Orthorhombic MnV2P2O10 from first principles

The starting structure is that of CdV2P2O10 (Fdd2), with Cd replaced by Mn.

VASP relaxed the atoms and the lattice in PBE+U, with PBE PAW potentials (O, P, V_pv, Mn_pv), a 520 eV cutoff, Gaussian smearing of 0.05 eV, U = 3.25 eV on V d, U = 3.9 eV on Mn d and 4×4×4 k-points along the computed cell's own vectors. r2SCAN was run once at that geometry, with no U, from the same starting spins. The spins are collinear and spin–orbit coupling is left out, so no moment has an orbital part. An atom's moment is the part within a sphere round it, so the atoms' moments needn't add up to the cell's. In a test, such moments on V to Ni lay typically 0.2 to 0.4 μB from measured ordered moments. In a test, a search of spin orders like the one below ended with antiparallel spins for three in four known antiferromagnets, and with parallel ones for seven in eight ferromagnets.

Computing times, on virtual CPUs of a shared server
Method | k-points | Work | Runs | Total CPU time
PBE+U (VASP) | 4×4×4 | 1 cell of 30 atoms, relaxed | 4 | 3.9 h
r2SCAN (VASP) | 4×4×4 | 1 cell of 30 atoms, fixed geometry | 1 | 2.1 h
A total includes any relaxation, mostly from another method's geometry, and further runs for band edges, spin states, other properties or references, whose cells and meshes can differ.

The PBE+U formation energy is against the pure elements, each relaxed by the same method but with no U on V or Mn. It includes the fitted corrections of Wang et al. (2021) that the Materials Project uses: −0.687 eV for each O, −1.700 eV for each V and −1.668 eV for each Mn. In a test on known compounds, such values lay typically 0.05 eV per atom from measured enthalpies, and over 0.18 in one case of ten. It doesn't show whether the crystal is stable against other compounds.

The crystal is orthorhombic (Fdd2). Its 30-atom cell in extended XYZ format, in Å:
30
Lattice="0 8.0765 3.6257 5.7209 0 3.6257 5.7209 8.0765 0" pbc="T T T"
O 6.968 11.864 3.381
O 7.318 8.302 5.57
O 6.985 4.264 3.757
O 11.281 10.541 4.826
O 5.862 10.472 6.013
O 8.421 9.65 3.013
O 8.558 10.772 5.381
O 4.107 8.327 1.568
O 8.604 13.458 5.381
O 5.881 13.688 4.826
O 3.021 6.503 3.013
O 5.698 9.42 3.568
O 4.474 4.289 3.381
O 7.335 7.826 1.568
O 8.44 6.433 4.2
O 5.744 6.733 3.568
O 4.124 7.851 5.57
O 5.58 5.681 6.013
O 4.457 11.889 3.757
O 3.001 9.72 4.2
P 5.725 12.796 3.581
P 2.856 0.681 1.768
P 5.716 3.357 3.581
P 2.865 7.396 1.768
V 4.187 10.171 2.618
V 4.394 6.133 4.431
V 7.255 5.982 2.618
V 7.047 10.02 4.431
Mn 5.721 8.076 7.223
Mn 2.86 4.038 1.784

Spin moments in μB, in the same order of atoms:
PBE+U: 0.00 0.00 0.00 0.01 0.01 0.01 −0.12 0.00 −0.12 0.01 0.01 −0.12 0.00 0.00 0.01 −0.12 0.00 0.01 0.00 0.01 0.01 0.01 0.01 0.01 1.08 1.08 1.08 1.08 4.70 4.70
r2SCAN: 0.01 0.01 0.01 0.02 0.02 0.02 −0.14 0.01 −0.14 0.02 0.02 −0.14 0.01 0.01 0.02 −0.14 0.01 0.02 0.01 0.02 0.01 0.01 0.01 0.01 1.08 1.08 1.08 1.08 4.65 4.65

Property | Method and value
Net spin moment of the 30-atom cell | PBE+U gives 14.00 μB, r2SCAN gives 14.00 μB
Formation energy | PBE+U gives −2.550 eV/atom
Volume | PBE+U gives 11.17 Å³ per atom

In PBE+U the state given has parallel spins, and a gap at the computed k-points. Its spins started with sizes of 3 μB on V and 5 μB on Mn. The crystal was first relaxed from a start with parallel spins, and two other patterns of signs were then tried at that geometry. The first state is the one given. The nearest other had antiparallel spins that cancel, and lay 2 meV per atom of Mn or V above it. So small a difference leaves the true order open. The relaxation kept the symmetry of the atoms and their starting spins. Any distortions of under 0.02 Å were then averaged out.